Relaxed structures: Nb3VO8

In Nb3VO8, every V atom was replaced by Mo, Ta or W. Each began in the structure of Nb3VO8, and the atoms and the lattice relaxed within its symmetry.

Nb3VO8 (Cmmm), spin-polarized, unstable to distortion according to a learned potential, relaxed in LDA (SIESTA) (doubtful):
{"group": "Cmmm", "cell": {"a": 6.694, "b": 6.748, "c": 5.855}, "sites": [["Nb", "2a", 0, 0, 0], ["Nb", "4l", 0, 0.5, 0.2621], ["O", "4i", 0, 0.2958, 0], ["O", "4j", 0, 0.286, 0.5], ["O", "8o", 0.201, 0, 0.2522], ["V", "2d", 0, 0, 0.5]]}

Nb3MoO8 (Cmmm), spin-polarized, unstable to distortion according to a learned potential, relaxed in r2SCAN (VASP):
{"group": "Cmmm", "cell": {"a": 6.888, "b": 6.924, "c": 5.911}, "sites": [["Mo", "2d", 0, 0, 0.5], ["Nb", "2a", 0, 0, 0], ["Nb", "4l", 0, 0.5, 0.2589], ["O", "4i", 0, 0.2911, 0], ["O", "4j", 0, 0.2936, 0.5], ["O", "8o", 0.2101, 0, 0.2411]]}

Nb3MoO8 (Cmmm), spin-polarized, unstable to distortion according to a learned potential, relaxed in PBEsol (VASP) (doubtful):
{"group": "Cmmm", "cell": {"a": 6.936, "b": 6.955, "c": 5.703}, "sites": [["Mo", "2d", 0, 0, 0.5], ["Nb", "2a", 0, 0, 0], ["Nb", "4l", 0, 0.5, 0.2534], ["O", "4g", 0.2117, 0.5, 0], ["O", "4h", 0.2133, 0.5, 0.5], ["O", "8n", 0, 0.2115, 0.2515]]}

Nb3MoO8 (Cmmm), spin-polarized, unstable to distortion according to a learned potential, relaxed in LDA (SIESTA) (doubtful):
{"group": "Cmmm", "cell": {"a": 6.898, "b": 6.919, "c": 5.672}, "sites": [["Mo", "2d", 0, 0, 0.5], ["Nb", "2a", 0, 0, 0], ["Nb", "4l", 0, 0.5, 0.2535], ["O", "4g", 0.2112, 0.5, 0], ["O", "4h", 0.2145, 0.5, 0.5], ["O", "8n", 0, 0.211, 0.2533]]}

Nb3TaO8 (Cmmm), unstable to distortion according to a learned potential, relaxed in LDA (SIESTA):
{"group": "Cmmm", "cell": {"a": 6.893, "b": 6.911, "c": 5.771}, "sites": [["Nb", "2a", 0, 0, 0], ["Nb", "4l", 0, 0.5, 0.2454], ["O", "4i", 0, 0.2873, 0], ["O", "4j", 0, 0.2882, 0.5], ["O", "8o", 0.2087, 0, 0.2561], ["Ta", "2d", 0, 0, 0.5]]}

Nb3WO8 (Cmmm), unstable to distortion according to a learned potential, relaxed in PBEsol (VASP):
{"group": "Cmmm", "cell": {"a": 6.964, "b": 6.998, "c": 5.659}, "sites": [["Nb", "2a", 0, 0, 0], ["Nb", "4l", 0, 0.5, 0.2529], ["O", "4g", 0.2125, 0.5, 0], ["O", "4h", 0.2188, 0.5, 0.5], ["O", "8n", 0, 0.2119, 0.2579], ["W", "2d", 0, 0, 0.5]]}

Nb3WO8 (Cmmm), unstable to distortion according to a learned potential, relaxed in LDA (SIESTA):
{"group": "Cmmm", "cell": {"a": 6.923, "b": 6.949, "c": 5.636}, "sites": [["Nb", "2a", 0, 0, 0], ["Nb", "4l", 0, 0.5, 0.2527], ["O", "4g", 0.2125, 0.5, 0], ["O", "4h", 0.219, 0.5, 0.5], ["O", "8n", 0, 0.2112, 0.2587], ["W", "2d", 0, 0, 0.5]]}

Nb3TaO8 (Cmmm), held on the lattice of Nb3VO8, relaxed in PBEsol (VASP):
{"group": "Cmmm", "cell": {"a": 6.729, "b": 6.791, "c": 5.912}, "sites": [["Nb", "2a", 0, 0, 0], ["Nb", "4l", 0, 0.5, 0.2345], ["O", "4i", 0, 0.284, 0], ["O", "4j", 0, 0.2938, 0.5], ["O", "8o", 0.2064, 0, 0.2586], ["Ta", "2d", 0, 0, 0.5]]}

Nb3TaO8 (Cmmm), held on the lattice of Nb3VO8, relaxed in LDA (SIESTA):
{"group": "Cmmm", "cell": {"a": 6.694, "b": 6.748, "c": 5.855}, "sites": [["Nb", "2a", 0, 0, 0], ["Nb", "4l", 0, 0.5, 0.2379], ["O", "4i", 0, 0.2858, 0], ["O", "4j", 0, 0.2927, 0.5], ["O", "8o", 0.2059, 0, 0.2589], ["Ta", "2d", 0, 0, 0.5]]}
